PbZnSnSe4 (I-4)

This crystal was derived from PbZnSiSe4 (I-4; itself made from ZnIn2Se4 by substitution) by replacing Si by Sn.

How was it computed?
We optimised the atoms and lattice with plane-wave r2SCAN in our DFT code, keeping the symmetry. We then ran the hybrid HSE06@PBE (GPAW) on the result. For comparison we relaxed it with PBEsol (our DFT code) and the machine-learned potential PET-MAD-S 1.6+D3(BJ).

Computing times, on virtual CPUs of a shared Intel Xeon (Granite Rapids) server
Method | k-points | One run
r2SCAN (our DFT code) | 7×7×7 | 3.2 min on 2 CPUs
r2SCAN (VASP) | 7×7×7 | not given
PBEsol (our DFT code) | 7×7×7 | 3.4 min on 1 CPU
r2SCAN+rVV10 (our DFT code) | 7×7×7 | 2.5 min on 2 CPUs
HSE06@PBE (GPAW) | 4×4×4 | not given
PET-MAD-S 1.6+D3(BJ) | n/a | under 1 s on 1 CPU
One run is the wall time to compute the 7-atom cell from scratch, at fixed geometry with those k-points, plus any analysis of its bands, orbitals and charges, which differs between methods.

A machine-learned potential finds that this structure, once disturbed, distorts and gains at least 20 meV per atom. Spin-orbit coupling is left out of the properties listed below, though the crystal holds Pb.

What does the calculation predict?
Band gap (eV): r2SCAN gives 0.86, HSE06@PBE gives 1.15, PBEsol gives 0.51
Formation energy (eV/atom): r2SCAN gives −0.492, PBEsol gives −0.348, PET-MAD-S 1.6+D3(BJ) gives −0.481
Volume per atom (Å³): r2SCAN gives 31.49, PBEsol gives 30.36, PET-MAD-S 1.6+D3(BJ) gives 30.65
Harmonic-mean electron mass (m_e): r2SCAN gives 0.544, PBEsol gives 0.726
Harmonic-mean hole mass (m_e): r2SCAN gives 1.32, PBEsol gives 0.85

In r2SCAN the gap is indirect; the valence edge is mainly Se p; the conduction edge is mainly Se p and Sn s.

What is known of its stability?
At 0 K, PET-MAD-S 1.6+D3(BJ) finds it unstable against strain.

Where are the atoms?
The crystal is tetragonal, I-4 (No. 82), with a = 5.682 Å, c = 13.654 Å. Its sites are Sn 2b (0, 0, 1/2); Zn 2a (0, 0, 0); Se 8g (0.214, 0.276, 0.1103); Pb 2d (1/2, 0, 1/4). Zn has 4 Se at 2.49 Å; Sn has 4 Se at 2.56 Å; Pb has 4 Se at 2.95 Å.